Relaxed structures: KNaBr2F8

One point defect at a time was put into KNaBr2F8: Br vacancy; Br interstitial; Li interstitial. The perfect cell has 24 atoms. Its lattice was held, and the atoms relaxed.

KNaBr2F8 (I422), relaxed in PBE (VASP):
{"group": "I422", "cell": {"a": 6.125, "c": 10.904}, "sites": [["Br", "4d", 0, 0.5, 0.25], ["F", "16k", 0.1502, 0.3339, 0.8759], ["K", "2b", 0, 0, 0.5], ["Na", "2a", 0, 0, 0]]}

A neutral Br vacancy in KNaBr2F8 (I422), 24-atom cell, spin-polarized, relaxed in PBE (VASP):
23
Lattice="-3.0624 3.0624 5.452 3.0624 -3.0624 5.452 6.1248 6.1248 0" pbc="T T T"
Na 5.38 5.154 0.234
F 3.321 4.702 1.377
F 1.778 1.578 1.979
F 4.734 6.562 1.962
Br 3.029 0.271 2.616
Br 6.275 3.066 2.903
F 2.311 4.696 3.776
F 4.979 4.516 3.948
F 5.268 1.941 4.053
F 3.833 6.994 4.215
F 7.462 3.695 4.254
F 2.646 0.882 4.453
Na 3.428 3.119 4.991
K 0.121 0.343 5.165
K -0.19 5.534 5.175
F 0.357 2.87 6.217
F 2.143 5.551 6.894
F 4.28 2.866 7.086
F 4.019 7.338 7.117
F 5.779 4.873 7.251
Br 5.941 3.156 8.081
F 1.173 1.976 8.689
F 4.541 3.977 9.268

A neutral Br interstitial in KNaBr2F8 (I422), 24-atom cell, spin-polarized, relaxed in PBE (VASP):
25
Lattice="-3.0624 3.0624 5.452 3.0624 -3.0624 5.452 6.1248 6.1248 0" pbc="T T T"
Na 0.31 0.314 0.022
K 3.053 3.052 0.005
F 4.063 5.213 1.332
F 2.114 1.01 1.391
Br 3.063 -0.002 2.743
Br 0.008 3.057 2.735
F 2.051 0.942 4.098
F -0.995 2.144 4.11
F 4.437 2.147 4.139
Br 6.117 3.068 4.137
F 1.013 3.976 4.104
F 4.042 5.198 4.066
F 7.796 3.994 4.164
K 0.015 0.005 5.476
Na 2.763 2.734 5.496
F 2.075 4.481 6.717
Br 3.057 6.127 6.742
F 4.04 7.774 6.73
F 2.15 -1.013 6.81
F 3.986 0.997 6.803
F 0.954 2.047 6.844
F 5.087 3.958 6.781
Br 6.12 3.069 8.154
F 1.015 2.11 9.546
F 5.165 4.033 9.524

A neutral Li interstitial in KNaBr2F8 (I422), 24-atom cell, spin-polarized, relaxed in PBE (VASP):
25
Lattice="-3.0624 3.0624 5.452 3.0624 -3.0624 5.452 6.1248 6.1248 0" pbc="T T T"
F 1.559 0.996 1.303
F 4.198 5.2 1.341
Br 2.704 0.275 2.691
Br 3.161 6.103 2.704
F 3.982 -0.44 3.948
F -1.286 2.619 3.939
F 2.089 1.599 4.028
F 5.531 1.946 4.045
F 4.005 4.998 4.084
F 7.431 4.229 4.282
K -0.027 0.123 5.24
Na 3.652 2.982 5.297
Na 9.028 3.07 5.365
K 0.497 5.82 5.991
F 3.951 0.993 6.535
F 3.85 7.226 6.58
F 2.101 -1.001 6.762
F 2.342 4.014 6.79
F 5.357 4.038 6.774
F 0.312 2.071 6.921
Br 2.818 0.289 7.935
Br 3.257 6.176 8.066
Li 2.517 3.374 8.466
F 3.503 1.793 9.048
F 5.232 3.987 9.516
